Relaxed structures: AgCd2InS4

In AgCd2InS4, every Ag atom was replaced by Na, K or Au. Each began in the structure of AgCd2InS4, and the atoms and the lattice relaxed within its symmetry.

KCd2InS4 (I-42m), relaxed in r2SCAN (VASP) (doubtful: it relaxed to a cell whose proportions differ from the given one's by over 8%):
{"group": "I-42m", "cell": {"a": 6.684, "c": 9.579}, "sites": [["Cd", "4d", 0, 0.5, 0.25], ["In", "2b", 0, 0, 0.5], ["K", "2a", 0, 0, 0], ["S", "8i", 0.214, 0.214, 0.6447]]}

KCd2InS4 (I-42m), relaxed in HSE06 (VASP):
{"group": "I-42m", "cell": {"a": 6.455, "c": 10.656}, "sites": [["Cd", "4d", 0, 0.5, 0.25], ["In", "2b", 0, 0, 0.5], ["K", "2a", 0, 0, 0], ["S", "8i", 0.2144, 0.2144, 0.6394]]}

AuCd2InS4 (I-42m), unstable to distortion according to a learned potential, relaxed in r2SCAN (VASP):
{"group": "I-42m", "cell": {"a": 5.855, "c": 11.566}, "sites": [["Au", "2a", 0, 0, 0], ["Cd", "4d", 0, 0.5, 0.25], ["In", "2b", 0, 0, 0.5], ["S", "8i", 0.2469, 0.2469, 0.6216]]}

NaCd2InS4 (I-42m), held on the lattice of AgCd2InS4, relaxed in PBEsol (VASP):
{"group": "I-42m", "cell": {"a": 5.823, "c": 11.481}, "sites": [["Cd", "4d", 0, 0.5, 0.25], ["In", "2b", 0, 0, 0.5], ["Na", "2a", 0, 0, 0], ["S", "8i", 0.2375, 0.2375, 0.627]]}

NaCd2InS4 (I-42m), held on the lattice of AgCd2InS4, relaxed in r2SCAN (VASP):
{"group": "I-42m", "cell": {"a": 5.893, "c": 11.529}, "sites": [["Cd", "4d", 0, 0.5, 0.25], ["In", "2b", 0, 0, 0.5], ["Na", "2a", 0, 0, 0], ["S", "8i", 0.2369, 0.2369, 0.6262]]}

NaCd2InS4 (I-42m), held on the lattice of AgCd2InS4, relaxed in HSE06 (VASP):
{"group": "I-42m", "cell": {"a": 5.904, "c": 11.552}, "sites": [["Cd", "4d", 0, 0.5, 0.25], ["In", "2b", 0, 0, 0.5], ["Na", "2a", 0, 0, 0], ["S", "8i", 0.2355, 0.2355, 0.6264]]}
